Relaxed structures: BeSiN2

A uniaxial stress strained BeSiN2 along [001]. Positive strain is tensile. Indices refer to the conventional cell of the ordered crystal (I-42d). The atoms and the rest of the lattice relaxed, so that the only stress is the imposed one.

BeSiN2 (I-42d), relaxed in PBEsol (VASP):
{"group": "I-42d", "cell": {"a": 4.051, "c": 8.13}, "sites": [["Be", "4a", 0, 0, 0], ["N", "8d", 0.2462, 0.25, 0.625], ["Si", "4b", 0, 0, 0.5]]}

BeSiN2 (I-42d), -1.6% uniaxial strain along [001], relaxed in PBEsol (VASP):
{"group": "I-42d", "cell": {"a": 4.072, "c": 8.0}, "sites": [["Be", "4a", 0, 0, 0], ["N", "8d", 0.2464, 0.25, 0.625], ["Si", "4b", 0, 0, 0.5]]}

BeSiN2 (I-42d), -0.8% uniaxial strain along [001], relaxed in PBEsol (VASP):
{"group": "I-42d", "cell": {"a": 4.061, "c": 8.065}, "sites": [["Be", "4a", 0, 0, 0], ["N", "8d", 0.2463, 0.25, 0.625], ["Si", "4b", 0, 0, 0.5]]}

BeSiN2 (I-42d), +0.8% uniaxial strain along [001], relaxed in PBEsol (VASP):
{"group": "I-42d", "cell": {"a": 4.041, "c": 8.195}, "sites": [["Be", "4a", 0, 0, 0], ["N", "8d", 0.2461, 0.25, 0.625], ["Si", "4b", 0, 0, 0.5]]}

BeSiN2 (I-42d), +1.6% uniaxial strain along [001], relaxed in PBEsol (VASP):
{"group": "I-42d", "cell": {"a": 4.032, "c": 8.26}, "sites": [["Be", "4a", 0, 0, 0], ["N", "8d", 0.246, 0.25, 0.625], ["Si", "4b", 0, 0, 0.5]]}

BeSiN2 (I-42d), +1.6% uniaxial strain along [001], other dimensions held, relaxed in PBEsol (VASP):
{"group": "I-42d", "cell": {"a": 4.051, "c": 8.26}, "sites": [["Be", "4a", 0, 0, 0], ["N", "8d", 0.2453, 0.25, 0.625], ["Si", "4b", 0, 0, 0.5]]}
